Relaxed structures: WSeTe

A second layer was laid on a sheet of WSeTe, in different stackings. The atoms and the in-plane lattice relaxed, and the threefold axis kept the layers from sliding.

A sheet of WSeTe, two layers, parallel, Te over a hollow, relaxed in PBE+D3(BJ) (GPAW):
6
Lattice="3.3886 0 0 -1.6943 2.9346 0 0 0 23.026" pbc="T T F"
Te 0 0 6.447
W 1.694 0.978 8.325
Se 0 0 9.957
Te 0 1.956 13.068
W 0 0 14.946
Se 0 1.956 16.58
